Tetragonal NiPt5Co2 from first principles

NiPt5Co2 was modelled from Ni3Fe (Pm-3m) by replacing Fe by Co, then replacing 83.3% of the Ni by Pt in an ordered pattern.

Structure relaxed by r2SCAN in our DFT code. Relaxed separately: the hybrid HSE06 (our DFT code), PBEsol (our DFT code) and the machine-learned potential PET-OMat-S.

Computing times, on virtual CPUs of a shared AMD EPYC server
Method | k-points | One run
r2SCAN (our DFT code) | 10×10×10 | 1.8 min on 2 CPUs
PBEsol (our DFT code) | 10×10×10 | 86 s on 1 CPU
OFR2 (VASP) | 10×10×10 | not given
HSE06 (our DFT code) | 8×8×8 | 64 s on 16 CPUs
PET-OMat-S | n/a | under 1 s on 1 CPU
PBEsol+DMFT (w2dynamics) | 10×10×10 | not given
One run is the wall time to compute the 8-atom cell from scratch, at fixed geometry with those k-points, plus any analysis of its bands, orbitals and charges, which differs between methods. DMFT's k-points and times are for primitive cells, which can have fewer atoms, and one run covers its bands and all the iterations of its loop.

r2SCAN tends to overstate a metal's moments. HSE06 tends to make a metal's bands too wide and its moments too large, so a GGA is often nearer to measurement. The density of states is a broadened average over interpolated bands, and can be 20% or more from the value at the Fermi level itself. The spins were started parallel, and another order may lie lower.

The crystal is tetragonal (I4/mmm). Its primitive cell in POSCAR format:
NiPt5Co2
1.0
-3.8454 0 3.8454
0 -3.7787 3.8454
0 3.7787 3.8454
Co Pt Ni
2 5 1
Direct
0 0 0
0 0.5 0.5
0 0.5 0
0 0 0.5
0.5 0 0
0.5 0 0.5
0.5 0.5 0
0.5 0.5 0.5

Property | r2SCAN | HSE06 | PBEsol | PET-OMat-S
Formation energy (eV/atom) | −0.140 | −0.428 | −0.052 | −0.075
Spin moment per atom (μB) | 0.85 | 0.89 | 0.79 | n/a
Volume per atom (Å³) | 13.97 | 14.24 | 13.54 | 14.06
Bulk modulus (GPa) | n/a | n/a | 260 | 204
Density of states within 0.4 eV of E_F (states/eV per atom) | 0.76 | 0.40 | 1.30 | n/a
Shear modulus (GPa) | n/a | n/a | 119 | 90
Debye temperature from elasticity (K) | n/a | n/a | 363 | 318

It has no band gap in r2SCAN, and the states at the Fermi level are mainly Pt d and Co d. It has none in HSE06 either. Dynamical mean-field theory (PBEsol+DMFT in w2dynamics; U = 7.3 eV and J = 0.88 eV on Co d; U = 8.5 eV and J = 0.93 eV on Ni d) describes the paramagnet at 600 K. Such results depend on U and J. The paramagnet is a metal whose quasiparticles are damped, so its mass enhancement is rough. It has a mass enhancement of 3.3 and unscreened d moments of up to 1.6 μB.

At 0 K, r2SCAN finds no imaginary vibration at the zone centre. Its r2SCAN energy of mixing from Ni3Co and Pt3Co in the Pm-3m structure is −22 meV/atom.